Crystal record: LaCu2Pt3 (Cmmm)

LaCu2Pt3 was modelled from LaCu5 (P6/mmm) by replacing 60% of the Cu by Pt in an ordered pattern.

The geometry is from r2SCAN (VASP, 500 eV cutoff) under symmetry constraints. Single-point runs followed with all-electron WC (Elk). Values from PBEsol (VASP) and the machine-learned potential PET-OMat-S follow a separate relaxation.

Computing times, on virtual CPUs of a shared server
Method | k-points | One run
r2SCAN (VASP) | 8×8×9 | not given
r2SCAN (GPAW) | 8×8×9 | 3.8 min on 8 CPUs
PBEsol (VASP) | 8×8×9 | not given
WC (Elk) | 8×8×9 | not given
SCAN (VASP) | 8×8×9 | not given
PET-OMat-S | n/a | under 1 s on 1 CPU
One run is the wall time to compute the 6-atom cell from scratch, at fixed geometry with those k-points, plus any analysis of its bands, orbitals and charges, which differs between methods.

The density of states is a broadened average over interpolated bands, and can be 20% or more from the value at the Fermi level itself.

The crystal is orthorhombic (Cmmm). Its primitive cell in JSON:
{"lattice_angstrom": [[5.1243, 0.0, 0.0], [-2.5621, 4.6948, 0.0], [0.0, 0.0, 4.3363]], "species": ["Cu", "Cu", "Pt", "Pt", "Pt", "La"], "fractional": [[0.0, 0.5, 0.5], [0.5, 0.5, 0.5], [0.3246, 0.6492, 0.0], [0.6754, 0.3508, 0.0], [0.5, 0.0, 0.5], [0.0, 0.0, 0.0]]}

Property | Method and value
Formation energy (eV/atom) | r2SCAN gives −0.709, PBEsol gives −0.619, PET-OMat-S gives −0.659
Volume per atom (Å³) | r2SCAN gives 17.39, PBEsol gives 16.96, PET-OMat-S gives 17.68
Bulk modulus (GPa) | PET-OMat-S gives 141
Density of states within 0.4 eV of E_F (states/eV per atom) | r2SCAN gives 0.40, PBEsol gives 0.44, WC gives 0.45

It has no band gap in r2SCAN.

At 0 K, PET-OMat-S finds no imaginary vibration in a supercell of 48 atoms. Its r2SCAN energy of mixing from LaCu5 and LaPt5 in the P6/mmm structure is −149 meV/atom.